Relaxed structures: Al2B4N5P

Hydrostatic pressure was applied to Al2B4N5P. The atoms and the lattice relaxed at each pressure.

Al2B4N5P (P3m1), unstable to distortion according to a learned potential, relaxed in r2SCAN+D3(BJ) (VASP):
{"group": "P3m1", "cell": {"a": 2.858, "c": 20.568}, "sites": [["Al", "1a", 0, 0, 0.0878], ["Al", "1a", 0, 0, 0.75], ["B", "1a", 0, 0, 0.2383], ["B", "1a", 0, 0, 0.4176], ["B", "1a", 0, 0, 0.5805], ["B", "1a", 0, 0, 0.9184], ["N", "1b", "1/3", "2/3", 0.5803], ["N", "1b", "1/3", "2/3", 0.9183], ["N", "1c", "2/3", "1/3", 0.0839], ["N", "1c", "2/3", "1/3", 0.4176], ["N", "1c", "2/3", "1/3", 0.7484], ["P", "1b", "1/3", "2/3", 0.259]]}

Al2B4N5P (P3m1), unstable to distortion according to a learned potential, relaxed in rev-vdW-DF2 (VASP):
{"group": "P3m1", "cell": {"a": 2.868, "c": 20.186}, "sites": [["Al", "1a", 0, 0, 0.0936], ["Al", "1a", 0, 0, 0.7516], ["B", "1a", 0, 0, 0.2352], ["B", "1a", 0, 0, 0.4166], ["B", "1a", 0, 0, 0.5794], ["B", "1a", 0, 0, 0.9201], ["N", "1b", "1/3", "2/3", 0.5789], ["N", "1b", "1/3", "2/3", 0.9197], ["N", "1c", "2/3", "1/3", 0.083], ["N", "1c", "2/3", "1/3", 0.4163], ["N", "1c", "2/3", "1/3", 0.7464], ["P", "1b", "1/3", "2/3", 0.259]]}

Al2B4N5P (P3m1), at 1.5 GPa, relaxed in r2SCAN+D3(BJ) (VASP):
{"group": "P3m1", "cell": {"a": 2.85, "c": 19.675}, "sites": [["Al", "1a", 0, 0, 0.0888], ["Al", "1a", 0, 0, 0.7515], ["B", "1a", 0, 0, 0.2365], ["B", "1a", 0, 0, 0.4188], ["B", "1a", 0, 0, 0.5812], ["B", "1a", 0, 0, 0.9185], ["N", "1b", "1/3", "2/3", 0.5806], ["N", "1b", "1/3", "2/3", 0.918], ["N", "1c", "2/3", "1/3", 0.0809], ["N", "1c", "2/3", "1/3", 0.4186], ["N", "1c", "2/3", "1/3", 0.7477], ["P", "1b", "1/3", "2/3", 0.259]]}

Al2B4N5P (P3m1), at 1.5 GPa, relaxed in rev-vdW-DF2 (VASP):
{"group": "P3m1", "cell": {"a": 2.854, "c": 19.253}, "sites": [["Al", "1a", 0, 0, 0.0948], ["Al", "1a", 0, 0, 0.7542], ["B", "1a", 0, 0, 0.2331], ["B", "1a", 0, 0, 0.4183], ["B", "1a", 0, 0, 0.5804], ["B", "1a", 0, 0, 0.9206], ["N", "1b", "1/3", "2/3", 0.5794], ["N", "1b", "1/3", "2/3", 0.9197], ["N", "1c", "2/3", "1/3", 0.0782], ["N", "1c", "2/3", "1/3", 0.4176], ["N", "1c", "2/3", "1/3", 0.7442], ["P", "1b", "1/3", "2/3", 0.2595]]}

Al2B4N5P (P3m1), at 3 GPa, relaxed in r2SCAN+D3(BJ) (VASP):
{"group": "P3m1", "cell": {"a": 2.838, "c": 19.008}, "sites": [["Al", "1a", 0, 0, 0.0918], ["Al", "1a", 0, 0, 0.7527], ["B", "1a", 0, 0, 0.2348], ["B", "1a", 0, 0, 0.4195], ["B", "1a", 0, 0, 0.5816], ["B", "1a", 0, 0, 0.9192], ["N", "1b", "1/3", "2/3", 0.5807], ["N", "1b", "1/3", "2/3", 0.9184], ["N", "1c", "2/3", "1/3", 0.0783], ["N", "1c", "2/3", "1/3", 0.4189], ["N", "1c", "2/3", "1/3", 0.7447], ["P", "1b", "1/3", "2/3", 0.2594]]}

Al2B4N5P (P3m1), at 3 GPa, relaxed in rev-vdW-DF2 (VASP):
{"group": "P3m1", "cell": {"a": 2.834, "c": 18.618}, "sites": [["Al", "1a", 0, 0, 0.0971], ["Al", "1a", 0, 0, 0.7562], ["B", "1a", 0, 0, 0.2309], ["B", "1a", 0, 0, 0.4195], ["B", "1a", 0, 0, 0.5813], ["B", "1a", 0, 0, 0.921], ["N", "1b", "1/3", "2/3", 0.58], ["N", "1b", "1/3", "2/3", 0.9194], ["N", "1c", "2/3", "1/3", 0.0745], ["N", "1c", "2/3", "1/3", 0.4184], ["N", "1c", "2/3", "1/3", 0.7402], ["P", "1b", "1/3", "2/3", 0.2615]]}

Al2B4N5P (P3m1), at 6 GPa, relaxed in r2SCAN+D3(BJ) (VASP):
{"group": "P3m1", "cell": {"a": 2.818, "c": 18.177}, "sites": [["Al", "1a", 0, 0, 0.0936], ["Al", "1a", 0, 0, 0.7548], ["B", "1a", 0, 0, 0.2341], ["B", "1a", 0, 0, 0.4212], ["B", "1a", 0, 0, 0.5823], ["B", "1a", 0, 0, 0.9192], ["N", "1b", "1/3", "2/3", 0.5807], ["N", "1b", "1/3", "2/3", 0.9178], ["N", "1c", "2/3", "1/3", 0.0739], ["N", "1c", "2/3", "1/3", 0.4199], ["N", "1c", "2/3", "1/3", 0.741], ["P", "1b", "1/3", "2/3", 0.2614]]}

Al2B4N5P (P3m1), at 6 GPa, relaxed in rev-vdW-DF2 (VASP):
{"group": "P3m1", "cell": {"a": 2.801, "c": 17.88}, "sites": [["Al", "1a", 0, 0, 0.0967], ["Al", "1a", 0, 0, 0.76], ["B", "1a", 0, 0, 0.2273], ["B", "1a", 0, 0, 0.4221], ["B", "1a", 0, 0, 0.5827], ["B", "1a", 0, 0, 0.9213], ["N", "1b", "1/3", "2/3", 0.581], ["N", "1b", "1/3", "2/3", 0.9185], ["N", "1c", "2/3", "1/3", 0.0676], ["N", "1c", "2/3", "1/3", 0.4206], ["N", "1c", "2/3", "1/3", 0.7369], ["P", "1b", "1/3", "2/3", 0.2654]]}
